Crystal record: AsGa2AlSb4 (P-4m2)

AsGa2AlSb4 was derived from InGa2AlP4 (P-4m2; itself made from GaAlP2 by substitution) by replacing In by As, then replacing P by Sb.

PBEsol: plane-wave DFT (our DFT code), gave the structure
PET-OMAD-S: machine-learned potential, relaxed for itself
LDA: plane-wave DFT (VASP), relaxed for itself

Computing times, on virtual CPUs of a shared Intel Xeon (Granite Rapids) server
Method | k-points | One run
PBEsol (our DFT code) | 9×9×3 | 2.3 min on 1 CPU
LDA (VASP) | 9×9×3 | not given
LAK (VASP) | 9×9×3 | not given
HSE06 (our DFT code) | 5×5×2 | 3.5 min on 2 CPUs
PET-OMAD-S | n/a | under 1 s on 1 CPU
One run is the wall time to compute the 8-atom cell from scratch, at fixed geometry with those k-points, plus any analysis of its bands, orbitals and charges, which differs between methods.

A machine-learned potential finds that this structure, once disturbed, distorts and gains at least 46 meV per atom. The density of states is a broadened average over interpolated bands, and can be 20% or more from the value at the Fermi level itself.

The crystal is tetragonal (P-4m2). Its primitive cell in JSON:
{"lattice_angstrom": [[4.3862, 0.0, 0.0], [0.0, 4.3862, 0.0], [0.0, 0.0, 12.4815]], "species": ["Al", "Sb", "Sb", "Sb", "Sb", "Ga", "Ga", "As"], "fractional": [[0.5, 0.5, 0.5], [0.0, 0.5, 0.8629], [0.5, 0.0, 0.1371], [0.0, 0.5, 0.3777], [0.5, 0.0, 0.6223], [0.0, 0.0, 0.7431], [0.0, 0.0, 0.2569], [0.5, 0.5, 0.0]]}

Property | Method and value
Formation energy (eV/atom) | PBEsol gives 0.061, PET-OMAD-S gives 0.043, LDA gives 0.062
Volume per atom (Å³) | PBEsol gives 30.02, PET-OMAD-S gives 29.89, LDA gives 29.41
Density of states at E_F (states/eV per atom) | PBEsol gives 0.15, LDA gives 0.15
Highest phonon at Γ (cm⁻¹) | PBEsol gives 314, PET-OMAD-S gives 322

It has no band gap in PBEsol.

At 0 K, PBEsol finds a vibration that is very soft or unstable. In PBEsol it is unstable against its elements.